Relaxed structures: Ni3InBi

In Ni3InBi, one In atom in 6 was replaced by Ga or Cd. All runs used one cell of 30 atoms, in which the atoms and the lattice relaxed.

Ga substituting for In in Ni3InBi (P-6m2), 1 in 6, relaxed in PBE (VASP):
{"group": "P-62m", "cell": {"a": 7.477, "c": 10.326}, "sites": [["Bi", "6i", 0, 0.6663, 0.2503], ["Ga", "1a", 0, 0, 0], ["In", "1b", 0, 0, 0.5], ["In", "2c", "1/3", "2/3", 0], ["In", "2d", "1/3", "2/3", 0.5], ["Ni", "2e", 0, 0, 0.2351], ["Ni", "4h", "1/3", "2/3", 0.2497], ["Ni", "6i", 0, 0.3236, 0.1209], ["Ni", "6i", 0, 0.3312, 0.3757]]}

Cd substituting for In in Ni3InBi (P-6m2), 1 in 6, relaxed in PBE (VASP):
{"group": "P-62m", "cell": {"a": 7.489, "c": 10.403}, "sites": [["Bi", "6i", 0, 0.6683, 0.2444], ["Cd", "1a", 0, 0, 0], ["In", "1b", 0, 0, 0.5], ["In", "2c", "1/3", "2/3", 0], ["In", "2d", "1/3", "2/3", 0.5], ["Ni", "2e", 0, 0, 0.2537], ["Ni", "4h", "1/3", "2/3", 0.2518], ["Ni", "6i", 0, 0.3345, 0.3764], ["Ni", "6i", 0, 0.3391, 0.1238]]}
